Orthorhombic K4NiBi2 from first principles

The starting structure is that of K4ZnBi2 (C2221), with Zn replaced by Ni.

VASP relaxed the atoms and the lattice in PBE, with PBE PAW potentials (K_sv, Ni_pv, Bi), a 520 eV cutoff, Gaussian smearing of 0.1 eV and 5×5×2 k-points along the computed cell's own vectors. The spins are collinear and spin–orbit coupling is left out, so no moment has an orbital part. An atom's moment is the part within a sphere round it, so the atoms' moments needn't add up to the cell's. In a test, such moments on V to Ni lay typically 0.2 to 0.4 μB from measured ordered moments. In a test, a search of spin orders like the one below ended with antiparallel spins for three in four known antiferromagnets, and with parallel ones for seven in eight ferromagnets.

Computing times, on virtual CPUs of a shared server
Method | k-points | Work | Runs | Total CPU time
PBE (VASP) | 5×5×2 | 1 cell of 14 atoms, relaxed | 14 | 12 h
A total includes any relaxation, mostly from another method's geometry, and further runs for band edges, spin states, other properties or references, whose cells and meshes can differ.

The PBE formation energy is against the pure elements, each relaxed by the same method, and has no fitted corrections. In a test on known compounds, such values lay typically 0.05 eV per atom from measured enthalpies, and over 0.18 in one case of ten. It doesn't show whether the crystal is stable against other compounds.

The crystal is orthorhombic (C2221). Its 14-atom cell in POSCAR format:
K4NiBi2
1.0
3.1191 -5.2245 0
3.1191 5.2245 0
0 0 17.0163
K Ni Bi
8 2 4
Direct
0.1403 0.7963 0.6179
0.7963 0.1403 0.3821
0.8597 0.2037 0.1179
0.2037 0.8597 0.8821
0.4641 0.4641 0.5
0.5359 0.5359 0
0.5203 0.4797 0.75
0.4797 0.5203 0.25
0.8678 0.1322 0.75
0.1322 0.8678 0.25
0.7991 0.1313 0.6052
0.1313 0.7991 0.3948
0.2009 0.8687 0.1052
0.8687 0.2009 0.8948

Spin moments in μB, in the same order of atoms:
PBE: 0.01 −0.01 −0.01 0.01 0.00 0.00 0.00 0.00 0.81 −0.81 0.18 −0.18 −0.18 0.18

Net spin moment of the 14-atom cell: PBE gives 0.00 μB
Formation energy: PBE gives −0.168 eV/atom
Volume: PBE gives 39.61 Å³ per atom

In PBE the state given has antiparallel spins that cancel, and a gap at the computed k-points. Its spins started with sizes of 1.5 μB on Ni. The crystal was first relaxed from a start with parallel spins, and two other patterns of signs were then tried at that geometry. The lower lay 32 meV per atom of Ni below the first state, so it was relaxed in its turn and is the one given. The first had parallel spins, with a net moment of 3.19 μB for this cell. An order that wasn't tried may lie lower. The relaxation kept the symmetry of the atoms and their starting spins. Any distortions of under 0.02 Å were then averaged out.